Relaxed structures: MoSSe

The amount of As in MoSSe was varied, by putting it in place of one Se atom (site 1 of 3) in cells of 36 and 18 atoms. In each cell the atoms and the lattice relaxed.

As substituting for Se (site 1 of 3) in MoSSe (P3m1), 8.33% As, spin-polarized, relaxed in r2SCAN+D3(BJ) (VASP):
{"group": "P3m1", "cell": {"a": 6.483, "c": 18.738}, "sites": [["As", "1a", 0, 0, 0.5775], ["Mo", "1a", 0, 0, 0.0046], ["Mo", "1b", "1/3", "2/3", 0.3248], ["Mo", "1c", "2/3", "1/3", 0.6679], ["Mo", "3d", 0, 0.5, 0.0046], ["Mo", "3d", 0.1652, 0.3303, 0.6683], ["Mo", "3d", 0.3332, 0.1666, 0.3249], ["S", "1b", "1/3", "2/3", 0.0861], ["S", "1b", "1/3", "2/3", 0.9228], ["S", "1c", "2/3", "1/3", 0.2441], ["S", "3d", 0.1666, 0.3333, 0.244], ["S", "3d", 0.3333, 0.1666, 0.9229], ["S", "3d", 0.3334, 0.1667, 0.0861], ["Se", "1a", 0, 0, 0.7581], ["Se", "1c", "2/3", "1/3", 0.4149], ["Se", "3d", 0.0008, 0.5004, 0.579], ["Se", "3d", 0.1665, 0.3329, 0.415], ["Se", "3d", 0.5008, 0.0015, 0.7576]]}

As substituting for Se (site 1 of 3) in MoSSe (P3m1), 8.33% As, spin-polarized, relaxed in rev-vdW-DF2 (VASP):
{"group": "P3m1", "cell": {"a": 6.476, "c": 18.785}, "sites": [["As", "1a", 0, 0, 0.5752], ["Mo", "1a", 0, 0, 0.005], ["Mo", "1b", "1/3", "2/3", 0.3233], ["Mo", "1c", "2/3", "1/3", 0.6687], ["Mo", "3d", 0, 0.5, 0.0049], ["Mo", "3d", 0.1648, 0.3296, 0.6692], ["Mo", "3d", 0.3331, 0.1666, 0.3238], ["S", "1b", "1/3", "2/3", 0.087], ["S", "1b", "1/3", "2/3", 0.9226], ["S", "1c", "2/3", "1/3", 0.2425], ["S", "3d", 0.1665, 0.3329, 0.2423], ["S", "3d", 0.3333, 0.1666, 0.9226], ["S", "3d", 0.3334, 0.1667, 0.0871], ["Se", "1a", 0, 0, 0.7601], ["Se", "1c", "2/3", "1/3", 0.4149], ["Se", "3d", 0.0003, 0.5002, 0.5788], ["Se", "3d", 0.1668, 0.3336, 0.4148], ["Se", "3d", 0.5004, 0.0007, 0.7594]]}

As substituting for Se (site 1 of 3) in MoSSe (P3m1), 16.7% As, relaxed in r2SCAN+D3(BJ) (VASP):
18
Lattice="3.2299 0 0 -1.615 2.7972 0 0 0 37.5505" pbc="T T T"
Mo 0 0 0.181
S 1.615 0.932 1.713
S 0 1.865 4.66
Mo 1.615 0.932 6.179
Se 0 1.865 7.869
As 0 0 10.7
Mo 0 1.865 12.444
Se 0 0 14.136
S 1.615 0.932 17.244
Mo 0 0 18.779
S 1.615 0.932 20.312
S 0 1.865 23.297
Mo 1.615 0.932 24.817
Se 0 1.865 26.51
Se 0 0 29.723
Mo 0 1.865 31.405
Se 0 0 33.087
S 1.615 0.932 36.197

As substituting for Se (site 1 of 3) in MoSSe (P3m1), 16.7% As, relaxed in rev-vdW-DF2 (VASP):
18
Lattice="3.2307 0 0 -1.6153 2.7978 0 0 0 37.5227" pbc="T T T"
Mo 0 0 0.19
S 1.615 0.933 1.736
S 0 1.865 4.631
Mo 1.615 0.933 6.163
Se 0 1.865 7.876
As 0 0 10.668
Mo 0 1.865 12.436
Se 0 0 14.147
S 1.615 0.933 17.22
Mo 0 0 18.769
S 1.615 0.933 20.315
S 0 1.865 23.257
Mo 1.615 0.933 24.79
Se 0 1.865 26.504
Se 0 0 29.681
Mo 0 1.865 31.384
Se 0 0 33.086
S 1.615 0.933 36.165
